Relaxed structures: MgCd4Se2Te3

In MgCd4Se2Te3, every Cd atom was replaced by Zn or Hg. Each began in the structure of MgCd4Se2Te3, and the atoms and the lattice relaxed within its symmetry.

MgCd4Se2Te3 (R3m), relaxed in r2SCAN (VASP):
{"group": "R3m", "cell": {"a": 4.507, "c": 55.11}, "sites": [["Cd", "3a", 0, 0, 0.2001], ["Cd", "3a", 0, 0, 0.4012], ["Cd", "3a", 0, 0, 0.5959], ["Cd", "3a", 0, 0, 0.8047], ["Mg", "3a", 0, 0, 0.998], ["Se", "3a", 0, 0, 0.2485], ["Se", "3a", 0, 0, 0.8529], ["Te", "3a", 0, 0, 0.0487], ["Te", "3a", 0, 0, 0.4525], ["Te", "3a", 0, 0, 0.6475]]}

MgCd4Se2Te3 (R3m), relaxed in PBEsol (VASP):
{"group": "R3m", "cell": {"a": 4.471, "c": 54.712}, "sites": [["Cd", "3a", 0, 0, 0.2], ["Cd", "3a", 0, 0, 0.4015], ["Cd", "3a", 0, 0, 0.5957], ["Cd", "3a", 0, 0, 0.8047], ["Mg", "3a", 0, 0, 0.9982], ["Se", "3a", 0, 0, 0.2483], ["Se", "3a", 0, 0, 0.8528], ["Te", "3a", 0, 0, 0.0491], ["Te", "3a", 0, 0, 0.4525], ["Te", "3a", 0, 0, 0.6472]]}

MgZn4Se2Te3 (R3m), relaxed in PBEsol (VASP):
{"group": "R3m", "cell": {"a": 4.208, "c": 52.084}, "sites": [["Mg", "3a", 0, 0, 0.9993], ["Se", "3a", 0, 0, 0.2461], ["Se", "3a", 0, 0, 0.8524], ["Te", "3a", 0, 0, 0.0527], ["Te", "3a", 0, 0, 0.4544], ["Te", "3a", 0, 0, 0.6433], ["Zn", "3a", 0, 0, 0.1992], ["Zn", "3a", 0, 0, 0.4042], ["Zn", "3a", 0, 0, 0.5929], ["Zn", "3a", 0, 0, 0.8055]]}

MgHg4Se2Te3 (R3m), relaxed in r2SCAN (VASP):
{"group": "R3m", "cell": {"a": 4.534, "c": 55.267}, "sites": [["Hg", "3a", 0, 0, 0.1959], ["Hg", "3a", 0, 0, 0.4035], ["Hg", "3a", 0, 0, 0.5989], ["Hg", "3a", 0, 0, 0.8001], ["Mg", "3a", 0, 0, 0.002], ["Se", "3a", 0, 0, 0.1475], ["Se", "3a", 0, 0, 0.7513], ["Te", "3a", 0, 0, 0.3517], ["Te", "3a", 0, 0, 0.5478], ["Te", "3a", 0, 0, 0.9512]]}

MgHg4Se2Te3 (R3m), relaxed in PBEsol (VASP):
{"group": "R3m", "cell": {"a": 4.497, "c": 54.951}, "sites": [["Hg", "3a", 0, 0, 0.1998], ["Hg", "3a", 0, 0, 0.4013], ["Hg", "3a", 0, 0, 0.5962], ["Hg", "3a", 0, 0, 0.8042], ["Mg", "3a", 0, 0, 0.9981], ["Se", "3a", 0, 0, 0.2485], ["Se", "3a", 0, 0, 0.8525], ["Te", "3a", 0, 0, 0.0491], ["Te", "3a", 0, 0, 0.4522], ["Te", "3a", 0, 0, 0.6479]]}

MgHg4Se2Te3 (R3m), held on the lattice of MgCd4Se2Te3, relaxed in r2SCAN (VASP):
{"group": "R3m", "cell": {"a": 4.507, "c": 55.115}, "sites": [["Hg", "3a", 0, 0, 0.1958], ["Hg", "3a", 0, 0, 0.4035], ["Hg", "3a", 0, 0, 0.5988], ["Hg", "3a", 0, 0, 0.8001], ["Mg", "3a", 0, 0, 0.002], ["Se", "3a", 0, 0, 0.1474], ["Se", "3a", 0, 0, 0.7513], ["Te", "3a", 0, 0, 0.3518], ["Te", "3a", 0, 0, 0.5479], ["Te", "3a", 0, 0, 0.9513]]}

MgHg4Se2Te3 (R3m), held on the lattice of MgCd4Se2Te3, relaxed in PBEsol (VASP):
{"group": "R3m", "cell": {"a": 4.471, "c": 54.712}, "sites": [["Hg", "3a", 0, 0, 0.1957], ["Hg", "3a", 0, 0, 0.4038], ["Hg", "3a", 0, 0, 0.5987], ["Hg", "3a", 0, 0, 0.8002], ["Mg", "3a", 0, 0, 0.0019], ["Se", "3a", 0, 0, 0.1474], ["Se", "3a", 0, 0, 0.7515], ["Te", "3a", 0, 0, 0.3522], ["Te", "3a", 0, 0, 0.5478], ["Te", "3a", 0, 0, 0.951]]}
